Relaxed structures: SrZn2Sb2

In SrZn2Sb2, one Zn atom in 12 was replaced by Mg, Cu or Au. All runs used one cell of 30 atoms, in which the atoms and the lattice relaxed.

SrZn2Sb2 (P-3m1), relaxed in PBE (VASP):
{"group": "P-3m1", "cell": {"a": 4.568, "c": 7.738}, "sites": [["Sb", "2d", "1/3", "2/3", 0.7293], ["Sr", "1a", 0, 0, 0], ["Zn", "2d", "1/3", "2/3", 0.3647]]}

Mg substituting for Zn in SrZn2Sb2 (P-3m1), 1 in 12, relaxed in PBE (VASP):
{"group": "P31m", "cell": {"a": 7.934, "c": 15.513}, "sites": [["Mg", "1a", 0, 0, 0.8103], ["Sb", "1a", 0, 0, 0.1365], ["Sb", "1a", 0, 0, 0.6276], ["Sb", "2b", "1/3", "2/3", 0.1356], ["Sb", "2b", "1/3", "2/3", 0.6364], ["Sb", "3c", 0, 0.3327, 0.3642], ["Sb", "3c", 0, 0.3406, 0.8666], ["Sr", "3c", 0, 0.6626, 0.4989], ["Sr", "3c", 0, 0.6684, 0.0013], ["Zn", "1a", 0, 0, 0.3182], ["Zn", "2b", "1/3", "2/3", 0.3174], ["Zn", "2b", "1/3", "2/3", 0.8186], ["Zn", "3c", 0, 0.3319, 0.6837], ["Zn", "3c", 0, 0.3337, 0.1824]]}

Cu substituting for Zn in SrZn2Sb2 (P-3m1), 1 in 12, relaxed in PBE (VASP):
{"group": "P31m", "cell": {"a": 7.857, "c": 15.534}, "sites": [["Cu", "1a", 0, 0, 0.8162], ["Sb", "1a", 0, 0, 0.1345], ["Sb", "1a", 0, 0, 0.6341], ["Sb", "2b", "1/3", "2/3", 0.134], ["Sb", "2b", "1/3", "2/3", 0.6373], ["Sb", "3c", 0, 0.3264, 0.8635], ["Sb", "3c", 0, 0.3335, 0.3645], ["Sr", "3c", 0, 0.6665, 0.5013], ["Sr", "3c", 0, 0.6666, 0.997], ["Zn", "1a", 0, 0, 0.316], ["Zn", "2b", "1/3", "2/3", 0.316], ["Zn", "2b", "1/3", "2/3", 0.821], ["Zn", "3c", 0, 0.3286, 0.6857], ["Zn", "3c", 0, 0.3335, 0.1823]]}

Au substituting for Zn in SrZn2Sb2 (P-3m1), 1 in 12, relaxed in PBE (VASP):
{"group": "P31m", "cell": {"a": 7.898, "c": 15.606}, "sites": [["Au", "1a", 0, 0, 0.8617], ["Sb", "1a", 0, 0, 0.1382], ["Sb", "1a", 0, 0, 0.6323], ["Sb", "2b", "1/3", "2/3", 0.1335], ["Sb", "2b", "1/3", "2/3", 0.6327], ["Sb", "3c", 0, 0.335, 0.363], ["Sb", "3c", 0, 0.3446, 0.8618], ["Sr", "3c", 0, 0.6694, 0.499], ["Sr", "3c", 0, 0.6718, 0.9994], ["Zn", "1a", 0, 0, 0.3178], ["Zn", "2b", "1/3", "2/3", 0.3151], ["Zn", "2b", "1/3", "2/3", 0.8115], ["Zn", "3c", 0, 0.3274, 0.6828], ["Zn", "3c", 0, 0.335, 0.1822]]}
